Relaxed structures: AuAg2

The amount of In in AuAg2 was varied, by putting it in place of one Ag atom in cells of 27, 12 and 6 atoms. In each cell the atoms and the lattice relaxed.

In substituting for Ag in AuAg2 (P-3m1), 5.56% In, relaxed in PBE (VASP):
{"group": "R3m", "cell": {"a": 8.844, "c": 21.514}, "sites": [["Ag", "3a", 0, 0, 0.2227], ["Ag", "3a", 0, 0, 0.5559], ["Ag", "9b", 0.1096, 0.5548, 0.6668], ["Ag", "9b", 0.1108, 0.2216, 0.6663], ["Ag", "9b", 0.1109, 0.2218, 0.3328], ["Ag", "18c", 0.0001, 0.3357, 0.8895], ["Au", "9b", 0.221, 0.442, 0.444], ["Au", "9b", 0.2217, 0.1108, 0.111], ["Au", "9b", 0.2218, 0.1109, 0.4445], ["In", "3a", 0, 0, 0.8881]]}

In substituting for Ag in AuAg2 (P-3m1), 12.5% In, relaxed in PBE (VASP):
{"group": "P3m1", "cell": {"a": 5.88, "c": 7.299}, "sites": [["Ag", "1b", "1/3", "2/3", 0.6655], ["Ag", "3d", 0.3348, 0.1674, 0.6676], ["Ag", "3d", 0.5001, 0.0002, 0.3361], ["Au", "1c", "2/3", "1/3", 0.9995], ["Au", "3d", 0.1676, 0.3352, 0.9975], ["In", "1a", 0, 0, 0.3313]]}

In substituting for Ag in AuAg2 (P-3m1), 25% In, relaxed in PBE (VASP):
6
Lattice="3.0302 0 0 -1.5151 2.6243 0 0 0 14.2719" pbc="T T T"
In 1.515 0.875 2.368
Ag 0 1.75 4.876
Au 0 0 7.2
Ag 1.515 0.875 9.52
Ag 0 1.75 11.823
Au 0 0 14.164
